Relaxed structures: TiCoAgAl

In TiCoAgAl, every Co atom was replaced by Ni or Rh. Each began in the structure of TiCoAgAl, and the atoms and the lattice relaxed within its symmetry.

TiCoAgAl (I-4m2), unstable to distortion according to a learned potential, relaxed in PBEsol (our DFT code):
{"group": "I-4m2", "cell": {"a": 3.892, "c": 7.438}, "sites": [["Ag", "2b", 0, 0, 0.5], ["Al", "2c", 0, 0.5, 0.25], ["Co", "2d", 0, 0.5, 0.75], ["Ti", "2a", 0, 0, 0]]}

TiCoAgAl (I-4m2), unstable to distortion according to a learned potential, relaxed in LDA (GPAW):
{"group": "I-4m2", "cell": {"a": 3.853, "c": 7.361}, "sites": [["Ag", "2b", 0, 0, 0.5], ["Al", "2c", 0, 0.5, 0.25], ["Co", "2d", 0, 0.5, 0.75], ["Ti", "2a", 0, 0, 0]]}

TiCoAgAl (I-4m2), unstable to distortion according to a learned potential, relaxed in r2SCAN-L (VASP):
{"group": "I-4m2", "cell": {"a": 3.936, "c": 7.462}, "sites": [["Ag", "2b", 0, 0, 0.5], ["Al", "2c", 0, 0.5, 0.25], ["Co", "2d", 0, 0.5, 0.75], ["Ti", "2a", 0, 0, 0]]}

TiCoAgAl (I-4m2), unstable to distortion according to a learned potential, relaxed in r2SCAN+rVV10 (our DFT code):
{"group": "I-4m2", "cell": {"a": 3.91, "c": 7.424}, "sites": [["Ag", "2b", 0, 0, 0.5], ["Al", "2c", 0, 0.5, 0.25], ["Co", "2d", 0, 0.5, 0.75], ["Ti", "2a", 0, 0, 0]]}

TiCoAgAl (I-4m2), unstable to distortion according to a learned potential, relaxed in HSE06 (our DFT code):
{"group": "I-4m2", "cell": {"a": 3.911, "c": 7.462}, "sites": [["Ag", "2b", 0, 0, 0.5], ["Al", "2c", 0, 0.5, 0.25], ["Co", "2d", 0, 0.5, 0.75], ["Ti", "2a", 0, 0, 0]]}

TiCoAgAl (I-4m2), unstable to distortion according to a learned potential, relaxed in HSE12s (our DFT code) (doubtful: it relaxed to a cell whose proportions differ from the given one's by over 8%):
{"group": "I-4m2", "cell": {"a": 4.122, "c": 6.888}, "sites": [["Ag", "2b", 0, 0, 0.5], ["Al", "2c", 0, 0.5, 0.25], ["Co", "2d", 0, 0.5, 0.75], ["Ti", "2a", 0, 0, 0]]}

TiCoAgAl (I-4m2), unstable to distortion according to a learned potential, relaxed in vdW-DF-cx (SIESTA):
{"group": "I-4m2", "cell": {"a": 3.902, "c": 7.542}, "sites": [["Ag", "2b", 0, 0, 0.5], ["Al", "2c", 0, 0.5, 0.25], ["Co", "2d", 0, 0.5, 0.75], ["Ti", "2a", 0, 0, 0]]}

TiNiAgAl (F-43m), unstable to distortion according to a learned potential, relaxed in PBEsol (our DFT code):
{"group": "F-43m", "cell": {"a": 6.086}, "sites": [["Ag", "4b", 0, 0, 0.5], ["Al", "4c", 0.25, 0.25, 0.25], ["Ni", "4d", 0.25, 0.25, 0.75], ["Ti", "4a", 0, 0, 0]]}

TiNiAgAl (F-43m), unstable to distortion according to a learned potential, relaxed in LDA (GPAW):
{"group": "F-43m", "cell": {"a": 6.021}, "sites": [["Ag", "4b", 0, 0, 0.5], ["Al", "4c", 0.25, 0.25, 0.25], ["Ni", "4d", 0.25, 0.25, 0.75], ["Ti", "4a", 0, 0, 0]]}

TiNiAgAl (F-43m), unstable to distortion according to a learned potential, relaxed in r2SCAN-L (VASP):
{"group": "F-43m", "cell": {"a": 6.145}, "sites": [["Ag", "4b", 0, 0, 0.5], ["Al", "4c", 0.25, 0.25, 0.25], ["Ni", "4d", 0.25, 0.25, 0.75], ["Ti", "4a", 0, 0, 0]]}

TiNiAgAl (F-43m), unstable to distortion according to a learned potential, relaxed in r2SCAN+rVV10 (our DFT code):
{"group": "F-43m", "cell": {"a": 6.1}, "sites": [["Ag", "4b", 0, 0, 0.5], ["Al", "4d", 0.25, 0.25, 0.75], ["Ni", "4c", 0.25, 0.25, 0.25], ["Ti", "4a", 0, 0, 0]]}

TiNiAgAl (started in F-43m), unstable to distortion according to a learned potential, relaxed in HSE06 (our DFT code):
{"group": "I-4m2", "cell": {"a": 4.328, "c": 6.13}, "sites": [["Ag", "2b", 0, 0, 0.5], ["Al", "2c", 0, 0.5, 0.25], ["Ni", "2d", 0, 0.5, 0.75], ["Ti", "2a", 0, 0, 0]]}

TiNiAgAl (started in F-43m), unstable to distortion according to a learned potential, relaxed in HSE12s (our DFT code):
{"group": "I-4m2", "cell": {"a": 4.332, "c": 6.125}, "sites": [["Ag", "2b", 0, 0, 0.5], ["Al", "2d", 0, 0.5, 0.75], ["Ni", "2c", 0, 0.5, 0.25], ["Ti", "2a", 0, 0, 0]]}

TiNiAgAl (started in F-43m), unstable to distortion according to a learned potential, relaxed in vdW-DF-cx (SIESTA):
{"group": "I-4m2", "cell": {"a": 4.331, "c": 6.134}, "sites": [["Ag", "2b", 0, 0, 0.5], ["Al", "2c", 0, 0.5, 0.25], ["Ni", "2d", 0, 0.5, 0.75], ["Ti", "2a", 0, 0, 0]]}

TiRhAgAl (I-4m2), unstable to distortion according to a learned potential, relaxed in PBEsol (our DFT code):
{"group": "I-4m2", "cell": {"a": 3.89, "c": 7.916}, "sites": [["Ag", "2b", 0, 0, 0.5], ["Al", "2c", 0, 0.5, 0.25], ["Rh", "2d", 0, 0.5, 0.75], ["Ti", "2a", 0, 0, 0]]}

TiRhAgAl (I-4m2), unstable to distortion according to a learned potential, relaxed in LDA (GPAW):
{"group": "I-4m2", "cell": {"a": 3.858, "c": 7.85}, "sites": [["Ag", "2b", 0, 0, 0.5], ["Al", "2c", 0, 0.5, 0.25], ["Rh", "2d", 0, 0.5, 0.75], ["Ti", "2a", 0, 0, 0]]}

TiRhAgAl (I-4m2), unstable to distortion according to a learned potential, relaxed in r2SCAN-L (VASP):
{"group": "I-4m2", "cell": {"a": 3.938, "c": 7.959}, "sites": [["Ag", "2b", 0, 0, 0.5], ["Al", "2c", 0, 0.5, 0.25], ["Rh", "2d", 0, 0.5, 0.75], ["Ti", "2a", 0, 0, 0]]}

TiRhAgAl (I-4m2), unstable to distortion according to a learned potential, relaxed in r2SCAN+rVV10 (our DFT code):
{"group": "I-4m2", "cell": {"a": 3.903, "c": 7.927}, "sites": [["Ag", "2b", 0, 0, 0.5], ["Al", "2c", 0, 0.5, 0.25], ["Rh", "2d", 0, 0.5, 0.75], ["Ti", "2a", 0, 0, 0]]}

TiRhAgAl (I-4m2), unstable to distortion according to a learned potential, relaxed in HSE06 (our DFT code):
{"group": "I-4m2", "cell": {"a": 3.921, "c": 7.902}, "sites": [["Ag", "2b", 0, 0, 0.5], ["Al", "2c", 0, 0.5, 0.25], ["Rh", "2d", 0, 0.5, 0.75], ["Ti", "2a", 0, 0, 0]]}

TiRhAgAl (I-4m2), unstable to distortion according to a learned potential, relaxed in HSE12s (our DFT code):
{"group": "I-4m2", "cell": {"a": 3.921, "c": 7.878}, "sites": [["Ag", "2b", 0, 0, 0.5], ["Al", "2c", 0, 0.5, 0.25], ["Rh", "2d", 0, 0.5, 0.75], ["Ti", "2a", 0, 0, 0]]}

TiRhAgAl (I-4m2), unstable to distortion according to a learned potential, relaxed in vdW-DF-cx (SIESTA):
{"group": "I-4m2", "cell": {"a": 3.912, "c": 7.96}, "sites": [["Ag", "2b", 0, 0, 0.5], ["Al", "2c", 0, 0.5, 0.25], ["Rh", "2d", 0, 0.5, 0.75], ["Ti", "2a", 0, 0, 0]]}

TiRhAgAl (I-4m2), held on the lattice of TiCoAgAl, relaxed in r2SCAN (our DFT code):
{"group": "I-4m2", "cell": {"a": 3.922, "c": 7.447}, "sites": [["Ag", "2b", 0, 0, 0.5], ["Al", "2c", 0, 0.5, 0.25], ["Rh", "2d", 0, 0.5, 0.75], ["Ti", "2a", 0, 0, 0]]}

TiRhAgAl (I-4m2), held on the lattice of TiCoAgAl, relaxed in PBEsol (our DFT code):
{"group": "I-4m2", "cell": {"a": 3.892, "c": 7.438}, "sites": [["Ag", "2b", 0, 0, 0.5], ["Al", "2c", 0, 0.5, 0.25], ["Rh", "2d", 0, 0.5, 0.75], ["Ti", "2a", 0, 0, 0]]}

TiRhAgAl (I-4m2), held on the lattice of TiCoAgAl, relaxed in LDA (GPAW):
{"group": "I-4m2", "cell": {"a": 3.853, "c": 7.362}, "sites": [["Ag", "2b", 0, 0, 0.5], ["Al", "2c", 0, 0.5, 0.25], ["Rh", "2d", 0, 0.5, 0.75], ["Ti", "2a", 0, 0, 0]]}

TiRhAgAl (I-4m2), held on the lattice of TiCoAgAl, relaxed in r2SCAN-L (VASP):
{"group": "I-4m2", "cell": {"a": 3.936, "c": 7.463}, "sites": [["Ag", "2b", 0, 0, 0.5], ["Al", "2c", 0, 0.5, 0.25], ["Rh", "2d", 0, 0.5, 0.75], ["Ti", "2a", 0, 0, 0]]}

TiRhAgAl (I-4m2), held on the lattice of TiCoAgAl, relaxed in r2SCAN+rVV10 (our DFT code):
{"group": "I-4m2", "cell": {"a": 3.91, "c": 7.424}, "sites": [["Ag", "2b", 0, 0, 0.5], ["Al", "2c", 0, 0.5, 0.25], ["Rh", "2d", 0, 0.5, 0.75], ["Ti", "2a", 0, 0, 0]]}

TiRhAgAl (I-4m2), held on the lattice of TiCoAgAl, relaxed in HSE06 (our DFT code):
{"group": "I-4m2", "cell": {"a": 3.911, "c": 7.461}, "sites": [["Ag", "2b", 0, 0, 0.5], ["Al", "2c", 0, 0.5, 0.25], ["Rh", "2d", 0, 0.5, 0.75], ["Ti", "2a", 0, 0, 0]]}

TiRhAgAl (I-4m2), held on the lattice of TiCoAgAl, relaxed in HSE12s (our DFT code) (doubtful: it relaxed to a cell whose proportions differ from the given one's by over 8%):
{"group": "I-4m2", "cell": {"a": 4.122, "c": 6.888}, "sites": [["Ag", "2b", 0, 0, 0.5], ["Al", "2c", 0, 0.5, 0.25], ["Rh", "2d", 0, 0.5, 0.75], ["Ti", "2a", 0, 0, 0]]}

TiRhAgAl (I-4m2), held on the lattice of TiCoAgAl, relaxed in vdW-DF-cx (SIESTA):
{"group": "I-4m2", "cell": {"a": 3.902, "c": 7.543}, "sites": [["Ag", "2b", 0, 0, 0.5], ["Al", "2c", 0, 0.5, 0.25], ["Rh", "2d", 0, 0.5, 0.75], ["Ti", "2a", 0, 0, 0]]}
